Relaxed structures: Zn8S2Se3Te3

Biaxial strain was applied to Zn8S2Se3Te3 in the (001) plane. Positive strain is tensile. Indices refer to the conventional cell of the ordered crystal (Pm). The atoms and the rest of the lattice relaxed, so that the only stress is the imposed one.

Zn8S2Se3Te3 (Pm), -1.5% biaxial strain in the (001) plane, relaxed in PBE (VASP):
{"group": "Pm", "cell": {"a": 7.03, "b": 4.062, "c": 13.632, "beta": 90.02}, "sites": [["S", "1a", 0.3378, 0, 0.6831], ["S", "1a", 0.6655, 0, 0.9275], ["Se", "1a", 0.6673, 0, 0.4464], ["Se", "1b", 0.1659, 0.5, 0.4473], ["Se", "1b", 0.8298, 0.5, 0.6893], ["Te", "1a", 0.3349, 0, 0.1888], ["Te", "1b", 0.168, 0.5, 0.9261], ["Te", "1b", 0.8296, 0.5, 0.1829], ["Zn", "1a", 0.3354, 0, 0.5089], ["Zn", "1a", 0.3573, 0, 0.9949], ["Zn", "1a", 0.6561, 0, 0.7503], ["Zn", "1a", 0.6688, 0, 0.2663], ["Zn", "1b", 0.163, 0.5, 0.2649], ["Zn", "1b", 0.1787, 0.5, 0.7334], ["Zn", "1b", 0.8112, 0.5, 0.986], ["Zn", "1b", 0.831, 0.5, 0.5075]]}

Zn8S2Se3Te3 (Pm), -3% biaxial strain in the (001) plane, relaxed in PBE (VASP):
{"group": "Pm", "cell": {"a": 6.923, "b": 4.001, "c": 13.751, "beta": 90.01}, "sites": [["S", "1a", 0.338, 0, 0.6821], ["S", "1a", 0.6651, 0, 0.9267], ["Se", "1a", 0.6675, 0, 0.4452], ["Se", "1b", 0.1659, 0.5, 0.4465], ["Se", "1b", 0.8293, 0.5, 0.6884], ["Te", "1a", 0.335, 0, 0.188], ["Te", "1b", 0.1679, 0.5, 0.9246], ["Te", "1b", 0.8302, 0.5, 0.1812], ["Zn", "1a", 0.3357, 0, 0.5098], ["Zn", "1a", 0.3567, 0, 0.9966], ["Zn", "1a", 0.6557, 0, 0.7517], ["Zn", "1a", 0.6699, 0, 0.2671], ["Zn", "1b", 0.1628, 0.5, 0.2664], ["Zn", "1b", 0.1786, 0.5, 0.7338], ["Zn", "1b", 0.811, 0.5, 0.9865], ["Zn", "1b", 0.8308, 0.5, 0.5086]]}

Zn8S2Se3Te3 (Pm), -4.5% biaxial strain in the (001) plane, relaxed in PBE (VASP):
{"group": "Pm", "cell": {"a": 6.816, "b": 3.939, "c": 13.874, "beta": 90.0}, "sites": [["S", "1a", 0.3386, 0, 0.319], ["S", "1a", 0.6647, 0, 0.074], ["Se", "1a", 0.6677, 0, 0.5561], ["Se", "1b", 0.1658, 0.5, 0.5543], ["Se", "1b", 0.829, 0.5, 0.3125], ["Te", "1a", 0.335, 0, 0.8129], ["Te", "1b", 0.1679, 0.5, 0.0769], ["Te", "1b", 0.8307, 0.5, 0.8204], ["Zn", "1a", 0.3359, 0, 0.4893], ["Zn", "1a", 0.3561, 0, 0.0019], ["Zn", "1a", 0.6554, 0, 0.2467], ["Zn", "1a", 0.6706, 0, 0.732], ["Zn", "1b", 0.1624, 0.5, 0.7321], ["Zn", "1b", 0.1788, 0.5, 0.2658], ["Zn", "1b", 0.8108, 0.5, 0.0126], ["Zn", "1b", 0.8307, 0.5, 0.4901]]}

Zn8S2Se3Te3 (Pm), -4.5% biaxial strain in the (001) plane, other dimensions held, relaxed in PBE (VASP):
{"group": "Pm", "cell": {"a": 6.816, "b": 3.939, "c": 13.516, "beta": 90.03}, "sites": [["S", "1a", 0.3383, 0, 0.6818], ["S", "1a", 0.6651, 0, 0.9264], ["Se", "1a", 0.6681, 0, 0.4453], ["Se", "1b", 0.1655, 0.5, 0.4468], ["Se", "1b", 0.8293, 0.5, 0.6892], ["Te", "1a", 0.3349, 0, 0.1881], ["Te", "1b", 0.168, 0.5, 0.9242], ["Te", "1b", 0.8301, 0.5, 0.1796], ["Zn", "1a", 0.336, 0, 0.5094], ["Zn", "1a", 0.357, 0, 0.9973], ["Zn", "1a", 0.6548, 0, 0.7522], ["Zn", "1a", 0.671, 0, 0.2675], ["Zn", "1b", 0.1615, 0.5, 0.2671], ["Zn", "1b", 0.1793, 0.5, 0.7331], ["Zn", "1b", 0.8104, 0.5, 0.9858], ["Zn", "1b", 0.8308, 0.5, 0.5096]]}
